Relaxed structures: In4AlN3P2

Films of In4AlN3P2 with (11-20) faces were cut to different thicknesses. Each has the bulk's composition, and bare surfaces. Indices refer to the conventional cell of the ordered crystal (R3m). The in-plane lattice was held at the bulk's, and all atoms relaxed.

In4AlN3P2 (R3m), relaxed in r2SCAN:
{"group": "R3m", "cell": {"a": 3.676, "c": 46.363}, "sites": [["Al", "3a", 0, 0, 0.0058], ["In", "3a", 0, 0, 0.2019], ["In", "3a", 0, 0, 0.3934], ["In", "3a", 0, 0, 0.6151], ["In", "3a", 0, 0, 0.7875], ["N", "3a", 0, 0, 0.0458], ["N", "3a", 0, 0, 0.4401], ["N", "3a", 0, 0, 0.662], ["P", "3a", 0, 0, 0.2557], ["P", "3a", 0, 0, 0.8426]]}

In4AlN3P2 (R3m), relaxed in PBEsol:
{"group": "R3m", "cell": {"a": 3.658, "c": 46.302}, "sites": [["Al", "3a", 0, 0, 0.9943], ["In", "3a", 0, 0, 0.2126], ["In", "3a", 0, 0, 0.3846], ["In", "3a", 0, 0, 0.6067], ["In", "3a", 0, 0, 0.7979], ["N", "3a", 0, 0, 0.3379], ["N", "3a", 0, 0, 0.5599], ["N", "3a", 0, 0, 0.9541], ["P", "3a", 0, 0, 0.1575], ["P", "3a", 0, 0, 0.7444]]}

In4AlN3P2 (R3m), relaxed in r2SCAN+rVV10:
{"group": "R3m", "cell": {"a": 3.662, "c": 46.275}, "sites": [["Al", "3a", 0, 0, 0.9942], ["In", "3a", 0, 0, 0.2125], ["In", "3a", 0, 0, 0.3848], ["In", "3a", 0, 0, 0.6066], ["In", "3a", 0, 0, 0.798], ["N", "3a", 0, 0, 0.3379], ["N", "3a", 0, 0, 0.5599], ["N", "3a", 0, 0, 0.9542], ["P", "3a", 0, 0, 0.1575], ["P", "3a", 0, 0, 0.7444]]}

The (11-20) surface of In4AlN3P2 (R3m), 3.7 Å film, relaxed in r2SCAN:
20
Lattice="15.6008 -0.0078 0 -0.863 6.3084 0 0 0 14.8289" pbc="T T F"
P 8.202 2.121 5.901
P 10.955 5.378 5.854
N 4.373 5.813 6.799
In 6.011 1.418 6.903
In 8.885 4.356 6.871
N 1.502 3.401 7.002
In 2.418 5.212 7.079
N 14.732 1.395 7.333
Al -0.235 3.107 7.309
In 12.732 0.88 7.36
In 12.3 4.034 7.469
N 14.3 4.549 7.496
Al -0.667 6.261 7.519
In 2.849 2.058 7.75
N 1.933 0.247 7.827
In 5.579 4.572 7.926
In 9.316 1.202 7.958
N 4.804 2.659 8.03
P 7.77 5.275 8.928
P 11.387 2.224 8.975

The (11-20) surface of In4AlN3P2 (R3m), 3.7 Å film, relaxed in PBEsol:
20
Lattice="15.5777 -0.0004 0 -0.8588 6.2773 0 0 0 14.8289" pbc="T T F"
P 8.183 2.119 5.881
P 10.919 5.364 5.859
N 4.38 5.779 6.769
In 6.012 1.413 6.915
In 8.881 4.317 6.916
N 1.511 3.391 6.97
In 2.425 5.201 7.083
N 14.7 1.395 7.326
Al -0.23 3.094 7.305
In 12.704 0.881 7.371
In 12.275 4.02 7.458
N 14.271 4.533 7.503
Al -0.659 6.232 7.524
In 2.855 2.062 7.746
N 1.94 0.252 7.859
In 9.31 1.178 7.913
In 5.582 4.552 7.914
N 4.809 2.64 8.06
P 7.754 5.258 8.948
P 11.349 2.226 8.97

The (11-20) surface of In4AlN3P2 (R3m), 3.7 Å film, relaxed in r2SCAN+rVV10:
20
Lattice="15.5678 -0.0044 0 -0.8598 6.2849 0 0 0 14.8289" pbc="T T F"
P 10.925 5.37 5.849
P 8.189 2.115 5.892
N 4.371 5.791 6.785
In 6.002 1.419 6.9
In 8.864 4.344 6.873
N 1.503 3.38 6.985
In 2.418 5.19 7.071
N 14.696 1.39 7.334
Al -0.233 3.093 7.304
In 12.697 0.883 7.365
In 12.267 4.025 7.464
N 14.266 4.532 7.494
Al -0.663 6.235 7.525
N 1.933 0.238 7.844
In 2.848 2.048 7.757
In 5.572 4.562 7.929
In 9.294 1.202 7.956
N 4.801 2.649 8.044
P 7.759 5.257 8.936
P 11.355 2.228 8.98

The (11-20) surface of In4AlN3P2 (R3m), 5.5 Å film, relaxed in r2SCAN:
30
Lattice="15.6008 -0.0078 0 -0.863 6.3084 0 0 0 16.6577" pbc="T T F"
P 8.081 2.017 5.93
P 11.504 4.68 5.916
In 9.05 4.281 6.434
In 13.017 0.679 6.561
N 1.529 3.513 6.65
N 4.187 5.995 6.619
In 5.704 1.662 6.722
In 2.179 5.47 6.779
N 14.976 1.287 6.874
Al -0.191 3.084 6.997
Al 0.117 0.268 8.329
N 1.994 0.36 8.329
In 8.944 1.432 8.329
P 11.492 1.708 8.329
In 2.542 2.466 8.329
N 4.702 2.806 8.329
In 12.376 4.062 8.329
N 14.572 4.267 8.329
In 5.096 4.957 8.329
P 7.675 5.273 8.329
Al -0.191 3.084 9.661
N 14.976 1.287 9.783
In 5.704 1.662 9.936
In 2.179 5.47 9.879
N 1.529 3.513 10.008
N 4.187 5.995 10.039
In 13.017 0.679 10.097
In 9.05 4.281 10.224
P 8.081 2.017 10.727
P 11.504 4.68 10.742

The (11-20) surface of In4AlN3P2 (R3m), 5.5 Å film, relaxed in PBEsol:
30
Lattice="15.5777 -0.0004 0 -0.8588 6.2773 0 0 0 16.6577" pbc="T T F"
P 8.072 2.006 5.934
P 11.489 4.652 5.925
In 9.042 4.262 6.457
In 12.986 0.682 6.578
N 1.537 3.49 6.636
N 4.196 5.962 6.601
In 5.704 1.66 6.735
In 2.191 5.441 6.79
N 14.95 1.275 6.87
Al -0.191 3.069 7
Al 0.106 0.228 8.329
N 1.994 0.356 8.329
In 8.92 1.453 8.329
P 11.464 1.724 8.329
In 2.532 2.455 8.329
N 4.69 2.801 8.329
In 12.353 4.072 8.329
N 14.553 4.288 8.329
In 5.091 4.943 8.329
P 7.661 5.265 8.329
Al -0.191 3.069 9.657
N 14.95 1.275 9.788
In 5.704 1.66 9.923
In 2.191 5.441 9.868
N 1.537 3.49 10.022
In 12.986 0.682 10.079
N 4.196 5.962 10.056
In 9.042 4.262 10.2
P 8.072 2.006 10.724
P 11.489 4.652 10.733

The (11-20) surface of In4AlN3P2 (R3m), 5.5 Å film, relaxed in r2SCAN+rVV10:
30
Lattice="15.5678 -0.0044 0 -0.8598 6.2849 0 0 0 16.6577" pbc="T T F"
P 8.067 2.007 5.929
P 11.486 4.657 5.917
In 9.034 4.269 6.437
In 12.983 0.681 6.562
N 1.529 3.498 6.649
N 4.183 5.976 6.619
In 5.694 1.665 6.723
In 2.177 5.454 6.78
N 14.942 1.281 6.877
Al -0.192 3.073 6.996
Al 0.113 0.249 8.329
N 1.99 0.357 8.329
In 8.917 1.435 8.329
P 11.461 1.703 8.329
In 2.537 2.457 8.329
N 4.693 2.8 8.329
In 12.347 4.053 8.329
N 14.542 4.266 8.329
In 5.088 4.944 8.329
P 7.661 5.254 8.329
Al -0.192 3.073 9.662
N 14.942 1.281 9.781
In 5.694 1.665 9.934
In 2.177 5.454 9.878
N 1.529 3.498 10.009
N 4.183 5.976 10.039
In 12.983 0.681 10.095
In 9.034 4.269 10.22
P 8.067 2.007 10.729
P 11.486 4.657 10.741

The (11-20) surface of In4AlN3P2 (R3m), 7.3 Å film, relaxed in r2SCAN:
40
Lattice="15.6008 -0.0078 0 -0.863 6.3084 0 0 0 18.4866" pbc="T T F"
P 11.52 4.722 5.728
P 8.069 2.016 5.759
In 9.081 4.246 6.36
In 13.058 0.643 6.592
N 1.526 3.489 6.745
N 4.156 5.999 6.726
In 5.78 1.635 6.806
In 2.166 5.445 6.946
N 14.956 1.302 7.133
Al -0.171 3.086 7.212
In 9.08 1.369 8.039
In 12.402 4.073 8.103
P 7.668 5.25 8.205
P 11.58 1.726 8.277
In 2.575 2.407 8.265
N 4.734 2.742 8.336
N 14.574 4.333 8.35
In 5.121 4.894 8.27
Al 0.125 0.168 8.394
N 2.007 0.31 8.439
N 1.576 3.464 10.048
N 15.005 1.179 10.137
Al -0.306 3.322 10.092
In 5.552 1.74 10.217
P 11.149 4.88 10.209
In 2.144 5.562 10.222
N 4.303 5.896 10.151
P 8.1 2.095 10.281
In 12.833 0.919 10.383
In 8.649 4.523 10.448
Al -0.603 6.241 11.275
N 14.524 4.456 11.354
In 2.597 2.29 11.541
N 1.958 0.335 11.741
In 5.348 4.789 11.68
N 4.588 2.844 11.76
In 12.626 3.797 11.895
In 9.513 1.092 12.127
P 7.638 5.171 12.728
P 11.952 1.568 12.759

The (11-20) surface of In4AlN3P2 (R3m), 7.3 Å film, relaxed in PBEsol:
40
Lattice="15.5777 -0.0004 0 -0.8588 6.2773 0 0 0 18.4866" pbc="T T F"
P 11.502 4.693 5.734
P 8.061 2.007 5.763
In 9.075 4.225 6.388
In 13.024 0.638 6.614
N 1.535 3.467 6.733
N 4.166 5.965 6.71
In 5.783 1.632 6.824
In 2.178 5.417 6.96
N 14.927 1.294 7.126
Al -0.17 3.072 7.218
In 9.063 1.38 8.041
In 12.384 4.065 8.102
P 7.656 5.234 8.214
P 11.556 1.728 8.293
In 2.572 2.4 8.27
N 4.727 2.737 8.339
In 5.117 4.881 8.275
Al 0.117 0.153 8.397
N 2.007 0.31 8.441
N 14.551 4.333 8.355
N 1.578 3.449 10.045
N 14.98 1.194 10.132
Al -0.312 3.291 10.09
N 4.298 5.875 10.147
In 5.546 1.742 10.211
P 11.126 4.867 10.193
In 2.142 5.539 10.217
P 8.085 2.095 10.272
In 12.814 0.927 10.384
In 8.634 4.518 10.446
Al -0.599 6.211 11.269
N 14.498 4.432 11.361
In 2.607 2.278 11.526
In 5.354 4.77 11.663
N 1.964 0.329 11.753
N 4.595 2.826 11.776
In 12.594 3.777 11.873
In 9.505 1.087 12.099
P 7.631 5.146 12.724
P 11.932 1.554 12.753

The (11-20) surface of In4AlN3P2 (R3m), 7.3 Å film, relaxed in r2SCAN+rVV10:
40
Lattice="15.5678 -0.0044 0 -0.8598 6.2849 0 0 0 18.4866" pbc="T T F"
P 11.502 4.699 5.729
P 8.056 2.007 5.758
In 9.067 4.233 6.367
In 13.025 0.642 6.594
N 1.527 3.474 6.743
N 4.151 5.98 6.726
In 5.772 1.637 6.81
In 2.163 5.428 6.947
N 14.922 1.297 7.136
Al -0.171 3.076 7.21
In 9.057 1.37 8.04
In 12.375 4.063 8.106
P 7.652 5.23 8.207
P 11.551 1.721 8.281
In 2.571 2.4 8.269
N 4.725 2.735 8.34
In 5.11 4.881 8.274
Al 0.123 0.16 8.397
N 2.004 0.308 8.444
N 14.544 4.324 8.352
N 1.574 3.45 10.042
N 14.974 1.181 10.134
Al -0.307 3.303 10.09
N 4.295 5.878 10.146
In 5.54 1.739 10.213
P 11.121 4.863 10.205
In 2.141 5.542 10.218
P 8.082 2.087 10.28
In 12.805 0.921 10.38
In 8.627 4.513 10.446
Al -0.601 6.219 11.277
N 14.492 4.439 11.35
In 2.593 2.286 11.54
N 1.956 0.331 11.744
In 5.342 4.78 11.676
N 4.581 2.838 11.76
In 12.595 3.785 11.893
In 9.497 1.09 12.12
P 7.626 5.15 12.729
P 11.932 1.556 12.757
